Relaxed structures: PbSnO2Cl2

Sheets with different numbers of (010) layers were taken from layered PbSnO2Cl2, stacked as in the bulk. Indices refer to the conventional cell of the ordered crystal (Pc). Each sheet stands free in vacuum, and its atoms and in-plane lattice relaxed.

A sheet of PbSnO2Cl2 (Pc), 1 layer, relaxed in rev-vdW-DF2 (VASP):
12
Lattice="5.7561 0.2638 0 -0.9189 5.6303 0 0 0 18.9421" pbc="T T F"
Cl 3.939 5.693 6.493
Cl 0.533 2.714 6.836
Pb 3.054 3.026 8.183
Sn 0.388 0.628 8.335
O 2.298 0.771 8.798
O 4.541 4.861 9.389
O 5 2.046 9.553
O 1.839 3.586 10.145
Sn -0.071 3.443 10.608
Pb 3.513 0.211 10.759
Cl 0.074 5.529 12.106
Cl 4.398 2.878 12.449

A sheet of PbSnO2Cl2 (Pc), 2 layers, relaxed in rev-vdW-DF2 (VASP):
24
Lattice="5.782 0.2566 0 -0.9303 5.6275 0 0 0 25.297" pbc="T T F"
Cl 3.965 5.682 5.497
Cl 0.56 2.709 5.833
Pb 3.069 3.008 7.191
Sn 0.405 0.629 7.336
O 2.316 0.768 7.808
O 4.569 4.859 8.39
O 5.04 2.033 8.555
O 1.828 3.582 9.127
Sn -0.078 3.443 9.602
Pb 3.547 0.188 9.764
Cl 0.122 5.497 11.139
Cl 4.252 2.928 11.361
Cl 3.787 5.742 13.936
Cl 0.587 2.683 14.158
Pb 3.082 3.002 15.533
Sn 0.387 0.629 15.695
O 2.294 0.769 16.17
O 4.575 4.847 16.742
O 5.034 2.045 16.907
O 1.85 3.582 17.489
Sn -0.06 3.443 17.961
Pb 3.534 0.194 18.106
Cl 0.095 5.523 19.464
Cl 4.43 2.869 19.8
